Relaxed structures: Co2PtAl3

In Co2PtAl3, every Co atom was replaced by Cu, Ru or Ir. Each began in the structure of Co2PtAl3, and the atoms and the lattice relaxed within its symmetry.

Co2PtAl3 (P4/mmm), relaxed in PBEsol (GPAW):
{"group": "P4/mmm", "cell": {"a": 2.799, "c": 9.462}, "sites": [["Al", "1d", 0.5, 0.5, 0.5], ["Al", "2h", 0.5, 0.5, 0.1913], ["Co", "2g", 0, 0, 0.3449], ["Pt", "1a", 0, 0, 0]]}

Co2PtAl3 (P4/mmm), relaxed in rev-vdW-DF2 (VASP):
{"group": "P4/mmm", "cell": {"a": 2.809, "c": 9.489}, "sites": [["Al", "1d", 0.5, 0.5, 0.5], ["Al", "2h", 0.5, 0.5, 0.1918], ["Co", "2g", 0, 0, 0.345], ["Pt", "1a", 0, 0, 0]]}

Co2PtAl3 (P4/mmm), relaxed in TPSS (VASP):
{"group": "P4/mmm", "cell": {"a": 2.806, "c": 9.469}, "sites": [["Al", "1d", 0.5, 0.5, 0.5], ["Al", "2h", 0.5, 0.5, 0.192], ["Co", "2g", 0, 0, 0.3454], ["Pt", "1a", 0, 0, 0]]}

Co2PtAl3 (P4/mmm), relaxed in mBEEF (VASP):
{"group": "P4/mmm", "cell": {"a": 2.787, "c": 9.341}, "sites": [["Al", "1d", 0.5, 0.5, 0.5], ["Al", "2h", 0.5, 0.5, 0.1898], ["Co", "2g", 0, 0, 0.3446], ["Pt", "1a", 0, 0, 0]]}

Co2PtAl3 (P4/mmm), relaxed in HSE12 (VASP):
{"group": "P4/mmm", "cell": {"a": 2.788, "c": 9.334}, "sites": [["Al", "1d", 0.5, 0.5, 0.5], ["Al", "2h", 0.5, 0.5, 0.1936], ["Co", "2g", 0, 0, 0.3456], ["Pt", "1a", 0, 0, 0]]}

Co2PtAl3 (P4/mmm), relaxed in HSE06 (VASP):
{"group": "P4/mmm", "cell": {"a": 2.792, "c": 9.396}, "sites": [["Al", "1d", 0.5, 0.5, 0.5], ["Al", "2h", 0.5, 0.5, 0.1933], ["Co", "2g", 0, 0, 0.3456], ["Pt", "1a", 0, 0, 0]]}

Cu2PtAl3 (P4/mmm), unstable to distortion according to a learned potential, relaxed in r2SCAN (VASP):
{"group": "P4/mmm", "cell": {"a": 3.094, "c": 8.461}, "sites": [["Al", "1d", 0.5, 0.5, 0.5], ["Al", "2h", 0.5, 0.5, 0.172], ["Cu", "2g", 0, 0, 0.3396], ["Pt", "1a", 0, 0, 0]]}

Cu2PtAl3 (P4/mmm), unstable to distortion according to a learned potential, relaxed in PBEsol (GPAW):
{"group": "P4/mmm", "cell": {"a": 3.102, "c": 8.438}, "sites": [["Al", "1d", 0.5, 0.5, 0.5], ["Al", "2h", 0.5, 0.5, 0.1721], ["Cu", "2g", 0, 0, 0.3394], ["Pt", "1a", 0, 0, 0]]}

Cu2PtAl3 (P4/mmm), unstable to distortion according to a learned potential, relaxed in TPSS (VASP):
{"group": "P4/mmm", "cell": {"a": 3.111, "c": 8.472}, "sites": [["Al", "1d", 0.5, 0.5, 0.5], ["Al", "2h", 0.5, 0.5, 0.1724], ["Cu", "2g", 0, 0, 0.3396], ["Pt", "1a", 0, 0, 0]]}

Cu2PtAl3 (P4/mmm), unstable to distortion according to a learned potential, relaxed in mBEEF (VASP):
{"group": "P4/mmm", "cell": {"a": 3.086, "c": 8.406}, "sites": [["Al", "1d", 0.5, 0.5, 0.5], ["Al", "2h", 0.5, 0.5, 0.1703], ["Cu", "2g", 0, 0, 0.3375], ["Pt", "1a", 0, 0, 0]]}

Cu2PtAl3 (P4/mmm), unstable to distortion according to a learned potential, relaxed in HSE06 (VASP):
{"group": "P4/mmm", "cell": {"a": 3.123, "c": 8.464}, "sites": [["Al", "1d", 0.5, 0.5, 0.5], ["Al", "2h", 0.5, 0.5, 0.1686], ["Cu", "2g", 0, 0, 0.3381], ["Pt", "1a", 0, 0, 0]]}

Ru2PtAl3 (P4/mmm), relaxed in PBEsol (GPAW):
{"group": "P4/mmm", "cell": {"a": 3.018, "c": 8.91}, "sites": [["Al", "1d", 0.5, 0.5, 0.5], ["Al", "2h", 0.5, 0.5, 0.1797], ["Pt", "1a", 0, 0, 0], ["Ru", "2g", 0, 0, 0.3331]]}

Ru2PtAl3 (P4/mmm), relaxed in TPSS (VASP):
{"group": "P4/mmm", "cell": {"a": 3.03, "c": 8.938}, "sites": [["Al", "1d", 0.5, 0.5, 0.5], ["Al", "2h", 0.5, 0.5, 0.1803], ["Pt", "1a", 0, 0, 0], ["Ru", "2g", 0, 0, 0.333]]}

Ru2PtAl3 (P4/mmm), relaxed in mBEEF (VASP):
{"group": "P4/mmm", "cell": {"a": 3.001, "c": 8.844}, "sites": [["Al", "1d", 0.5, 0.5, 0.5], ["Al", "2h", 0.5, 0.5, 0.1789], ["Pt", "1a", 0, 0, 0], ["Ru", "2g", 0, 0, 0.3324]]}

Ru2PtAl3 (P4/mmm), relaxed in HSE06 (VASP):
{"group": "P4/mmm", "cell": {"a": 3.011, "c": 8.893}, "sites": [["Al", "1d", 0.5, 0.5, 0.5], ["Al", "2h", 0.5, 0.5, 0.1824], ["Pt", "1a", 0, 0, 0], ["Ru", "2g", 0, 0, 0.3332]]}

Ir2PtAl3 (P4/mmm), relaxed in rev-vdW-DF2 (VASP):
{"group": "P4/mmm", "cell": {"a": 2.915, "c": 9.867}, "sites": [["Al", "1d", 0.5, 0.5, 0.5], ["Al", "2h", 0.5, 0.5, 0.1767], ["Ir", "2g", 0, 0, 0.3373], ["Pt", "1a", 0, 0, 0]]}

Ir2PtAl3 (P4/mmm), relaxed in TPSS (VASP):
{"group": "P4/mmm", "cell": {"a": 2.915, "c": 9.852}, "sites": [["Al", "1d", 0.5, 0.5, 0.5], ["Al", "2h", 0.5, 0.5, 0.1767], ["Ir", "2g", 0, 0, 0.3375], ["Pt", "1a", 0, 0, 0]]}

Ir2PtAl3 (P4/mmm), relaxed in mBEEF (VASP):
{"group": "P4/mmm", "cell": {"a": 2.885, "c": 9.689}, "sites": [["Al", "1d", 0.5, 0.5, 0.5], ["Al", "2h", 0.5, 0.5, 0.176], ["Ir", "2g", 0, 0, 0.3374], ["Pt", "1a", 0, 0, 0]]}

Ir2PtAl3 (P4/mmm), relaxed in HSE12 (VASP):
{"group": "P4/mmm", "cell": {"a": 2.897, "c": 9.759}, "sites": [["Al", "1d", 0.5, 0.5, 0.5], ["Al", "2h", 0.5, 0.5, 0.1783], ["Ir", "2g", 0, 0, 0.3387], ["Pt", "1a", 0, 0, 0]]}

Ir2PtAl3 (P4/mmm), relaxed in HSE06 (VASP):
{"group": "P4/mmm", "cell": {"a": 2.902, "c": 9.799}, "sites": [["Al", "1d", 0.5, 0.5, 0.5], ["Al", "2h", 0.5, 0.5, 0.178], ["Ir", "2g", 0, 0, 0.3384], ["Pt", "1a", 0, 0, 0]]}

Ir2PtAl3 (P4/mmm), relaxed in LDA (SIESTA):
{"group": "P4/mmm", "cell": {"a": 2.88, "c": 9.777}, "sites": [["Al", "1d", 0.5, 0.5, 0.5], ["Al", "2h", 0.5, 0.5, 0.1766], ["Ir", "2g", 0, 0, 0.3374], ["Pt", "1a", 0, 0, 0]]}

Ir2PtAl3 (P4/mmm), held on the lattice of Co2PtAl3, relaxed in r2SCAN (VASP):
{"group": "P4/mmm", "cell": {"a": 2.801, "c": 9.406}, "sites": [["Al", "1d", 0.5, 0.5, 0.5], ["Al", "2h", 0.5, 0.5, 0.175], ["Ir", "2g", 0, 0, 0.337], ["Pt", "1a", 0, 0, 0]]}

Ir2PtAl3 (P4/mmm), held on the lattice of Co2PtAl3, relaxed in PBEsol (GPAW):
{"group": "P4/mmm", "cell": {"a": 2.799, "c": 9.462}, "sites": [["Al", "1d", 0.5, 0.5, 0.5], ["Al", "2h", 0.5, 0.5, 0.1749], ["Ir", "2g", 0, 0, 0.3368], ["Pt", "1a", 0, 0, 0]]}

Ir2PtAl3 (P4/mmm), held on the lattice of Co2PtAl3, relaxed in TPSS (VASP):
{"group": "P4/mmm", "cell": {"a": 2.805, "c": 9.47}, "sites": [["Al", "1d", 0.5, 0.5, 0.5], ["Al", "2h", 0.5, 0.5, 0.1749], ["Ir", "2g", 0, 0, 0.3369], ["Pt", "1a", 0, 0, 0]]}

Ir2PtAl3 (P4/mmm), held on the lattice of Co2PtAl3, relaxed in mBEEF (VASP):
{"group": "P4/mmm", "cell": {"a": 2.786, "c": 9.345}, "sites": [["Al", "1d", 0.5, 0.5, 0.5], ["Al", "2h", 0.5, 0.5, 0.1745], ["Ir", "2g", 0, 0, 0.3369], ["Pt", "1a", 0, 0, 0]]}

Ir2PtAl3 (P4/mmm), held on the lattice of Co2PtAl3, relaxed in HSE06 (VASP):
{"group": "P4/mmm", "cell": {"a": 2.791, "c": 9.399}, "sites": [["Al", "1d", 0.5, 0.5, 0.5], ["Al", "2h", 0.5, 0.5, 0.1757], ["Ir", "2g", 0, 0, 0.3376], ["Pt", "1a", 0, 0, 0]]}
